Relaxed structures: GeBr4

Hydrostatic pressure was applied to GeBr4. The atoms and the lattice relaxed at each pressure.

GeBr4 (I-42m), relaxed in HSE06+D3 (VASP):
{"group": "I-42m", "cell": {"a": 5.987, "c": 10.882}, "sites": [["Br", "8i", 0.2188, 0.2188, 0.8783], ["Ge", "2a", 0, 0, 0]]}

GeBr4 (I-42m), relaxed in rVV10 (our DFT code):
{"group": "I-42m", "cell": {"a": 5.609, "c": 10.552}, "sites": [["Br", "8i", 0.2377, 0.2377, 0.8701], ["Ge", "2a", 0, 0, 0]]}

GeBr4 (I-42m), relaxed in r2SCAN+D3(BJ) (our DFT code):
{"group": "I-42m", "cell": {"a": 5.739, "c": 10.552}, "sites": [["Br", "8i", 0.2282, 0.2282, 0.8737], ["Ge", "2a", 0, 0, 0]]}

GeBr4 (I-42m), relaxed in r2SCAN+D3(BJ)-ATM (our DFT code):
{"group": "I-42m", "cell": {"a": 5.771, "c": 10.564}, "sites": [["Br", "8i", 0.227, 0.227, 0.8739], ["Ge", "2a", 0, 0, 0]]}

GeBr4 (I-42m), relaxed in LDA (CP2K):
{"group": "I-42m", "cell": {"a": 5.478, "c": 10.289}, "sites": [["Br", "8i", 0.237, 0.237, 0.8698], ["Ge", "2a", 0, 0, 0]]}

GeBr4 (I-42m), at 1.5 GPa, relaxed in HSE06+D3 (VASP):
{"group": "I-42m", "cell": {"a": 5.515, "c": 10.487}, "sites": [["Br", "8i", 0.2359, 0.2359, 0.8732], ["Ge", "2a", 0, 0, 0]]}

GeBr4 (I-42m), at 1.5 GPa, relaxed in rVV10 (our DFT code):
{"group": "I-42m", "cell": {"a": 5.346, "c": 10.452}, "sites": [["Br", "8i", 0.2481, 0.2481, 0.8686], ["Ge", "2a", 0, 0, 0]]}

GeBr4 (I-42m), at 1.5 GPa, relaxed in r2SCAN+D3(BJ) (our DFT code):
{"group": "I-42m", "cell": {"a": 5.382, "c": 10.401}, "sites": [["Br", "8i", 0.2419, 0.2419, 0.8713], ["Ge", "2a", 0, 0, 0]]}

GeBr4 (I-42m), at 1.5 GPa, relaxed in r2SCAN+D3(BJ)-ATM (our DFT code):
{"group": "I-42m", "cell": {"a": 5.4, "c": 10.409}, "sites": [["Br", "8i", 0.2412, 0.2412, 0.8715], ["Ge", "2a", 0, 0, 0]]}

GeBr4 (I-42m), at 1.5 GPa, relaxed in LDA (CP2K):
{"group": "I-42m", "cell": {"a": 5.219, "c": 10.216}, "sites": [["Br", "8i", 0.2476, 0.2476, 0.8685], ["Ge", "2a", 0, 0, 0]]}

GeBr4 (I-42m), at 3 GPa, relaxed in HSE06+D3 (VASP):
{"group": "I-42m", "cell": {"a": 5.296, "c": 10.338}, "sites": [["Br", "8i", 0.2445, 0.2445, 0.8711], ["Ge", "2a", 0, 0, 0]]}

GeBr4 (I-42m), at 3 GPa, relaxed in rVV10 (our DFT code):
{"group": "I-42m", "cell": {"a": 5.211, "c": 10.351}, "sites": [["Br", "8i", 0.2463, 0.2463, 0.3675], ["Ge", "2a", 0, 0, 0]]}

GeBr4 (I-42m), at 3 GPa, relaxed in r2SCAN+D3(BJ) (our DFT code):
{"group": "I-42m", "cell": {"a": 5.223, "c": 10.285}, "sites": [["Br", "8i", 0.2484, 0.2484, 0.8699], ["Ge", "2a", 0, 0, 0]]}

GeBr4 (I-42m), at 3 GPa, relaxed in r2SCAN+D3(BJ)-ATM (our DFT code):
{"group": "I-42m", "cell": {"a": 5.234, "c": 10.294}, "sites": [["Br", "8i", 0.2479, 0.2479, 0.87], ["Ge", "2a", 0, 0, 0]]}

GeBr4 (I-42m), at 3 GPa, relaxed in LDA (CP2K):
{"group": "I-42m", "cell": {"a": 5.09, "c": 10.126}, "sites": [["Br", "8i", 0.2468, 0.2468, 0.3675], ["Ge", "2a", 0, 0, 0]]}

GeBr4 (I-42m), at 4.5 GPa, relaxed in HSE06+D3 (VASP):
{"group": "I-42m", "cell": {"a": 5.165, "c": 10.221}, "sites": [["Br", "8i", 0.2498, 0.2498, 0.8697], ["Ge", "2a", 0, 0, 0]]}

GeBr4 (I-42m), at 4.5 GPa, relaxed in rVV10 (our DFT code):
{"group": "I-42m", "cell": {"a": 5.119, "c": 10.254}, "sites": [["Br", "8i", 0.2424, 0.2424, 0.3667], ["Ge", "2a", 0, 0, 0]]}

GeBr4 (I-42m), at 4.5 GPa, relaxed in r2SCAN+D3(BJ) (our DFT code):
{"group": "I-42m", "cell": {"a": 5.118, "c": 10.183}, "sites": [["Br", "8i", 0.2473, 0.2473, 0.3689], ["Ge", "2a", 0, 0, 0]]}

GeBr4 (I-42m), at 4.5 GPa, relaxed in r2SCAN+D3(BJ)-ATM (our DFT code):
{"group": "I-42m", "cell": {"a": 5.127, "c": 10.193}, "sites": [["Br", "8i", 0.2476, 0.2476, 0.369], ["Ge", "2a", 0, 0, 0]]}

GeBr4 (I-42m), at 4.5 GPa, relaxed in LDA (CP2K):
{"group": "I-42m", "cell": {"a": 5.004, "c": 10.039}, "sites": [["Br", "8i", 0.2431, 0.2431, 0.3667], ["Ge", "2a", 0, 0, 0]]}

GeBr4 (I-42m), at 6 GPa, relaxed in HSE06+D3 (VASP):
{"group": "I-42m", "cell": {"a": 5.069, "c": 10.136}, "sites": [["Br", "8i", 0.2462, 0.2462, 0.3687], ["Ge", "2a", 0, 0, 0]]}

GeBr4 (I-42m), at 6 GPa, relaxed in rVV10 (our DFT code):
{"group": "I-42m", "cell": {"a": 5.05, "c": 10.165}, "sites": [["Br", "8i", 0.2394, 0.2394, 0.366], ["Ge", "2a", 0, 0, 0]]}

GeBr4 (I-42m), at 6 GPa, relaxed in r2SCAN+D3(BJ) (our DFT code):
{"group": "I-42m", "cell": {"a": 5.041, "c": 10.091}, "sites": [["Br", "8i", 0.2439, 0.2439, 0.368], ["Ge", "2a", 0, 0, 0]]}

GeBr4 (I-42m), at 6 GPa, relaxed in r2SCAN+D3(BJ)-ATM (our DFT code):
{"group": "I-42m", "cell": {"a": 5.048, "c": 10.102}, "sites": [["Br", "8i", 0.2443, 0.2443, 0.3681], ["Ge", "2a", 0, 0, 0]]}

GeBr4 (I-42m), at 6 GPa, relaxed in LDA (CP2K):
{"group": "I-42m", "cell": {"a": 4.938, "c": 9.957}, "sites": [["Br", "8i", 0.2402, 0.2402, 0.366], ["Ge", "2a", 0, 0, 0]]}
